Crystal record: HfTaAu (P4/nmm)

The starting structure is a calculated one from the Alexandria database (agm005695353).

Method
We optimised the atoms and lattice with plane-wave r2SCAN in our DFT code, keeping the symmetry. We then ran the hybrid HSE06 (our DFT code) on the result. For comparison we relaxed it with PBEsol (our DFT code) and the machine-learned potential PET-OMAD-S.

Computing times, on virtual CPUs of a shared AMD EPYC server
Method | k-points | One run
r2SCAN (our DFT code) | 10×10×4 | 44 s on 1 CPU
r2SCAN (VASP) | 10×10×4 | not given
PBEsol (our DFT code) | 10×10×4 | 27 s on 1 CPU
mBEEF (VASP) | 10×10×4 | not given
r2SCAN+SOC (our DFT code) | 10×10×4 | 3.1 min on 4 CPUs
HSE06 (our DFT code) | 10×10×4 | 38 s on 8 CPUs
PET-OMAD-S | n/a | under 1 s on 1 CPU
One run is the wall time to compute the 6-atom cell from scratch, at fixed geometry with those k-points, plus any analysis of its bands, orbitals and charges, which differs between methods.

HSE06 tends to make a metal's bands too wide and its moments too large, so a GGA is often nearer to measurement. The density of states is a broadened average over interpolated bands, and can be 20% or more from the value at the Fermi level itself.

Structure
{"space_group": "P4/nmm (No. 129, origin choice 1)", "abc_angstrom": [3.466, 3.466, 9.422], "angles": [90, 90, 90], "sites": [["Hf", "2c", 0.5, 0, 0.2391], ["Ta", "2c", 0, 0.5, 0.4252], ["Au", "2c", 0, 0.5, 0.086]]}

Properties
Property | r2SCAN | HSE06 | PBEsol | PET-OMAD-S
Formation energy (eV/atom) | −0.353 | n/a | −0.347 | −0.352
Volume per atom (Å³) | 18.86 | n/a | 18.40 | 18.41
Bulk modulus (GPa) | n/a | n/a | 172 | 155
Density of states at E_F (states/eV per atom) | 0.75 | 0.61 | 0.79 | n/a
Shear modulus (GPa) | n/a | n/a | 69 | 57
Debye temperature from elasticity (K) | n/a | n/a | 256 | 234
Highest phonon at Γ (cm⁻¹) | n/a | n/a | 172 | 156

It has no band gap in r2SCAN, and the states at the Fermi level are mainly Ta d and Hf d. It has none in HSE06 either.

Stability
At 0 K, PBEsol finds no imaginary vibration at the zone centre.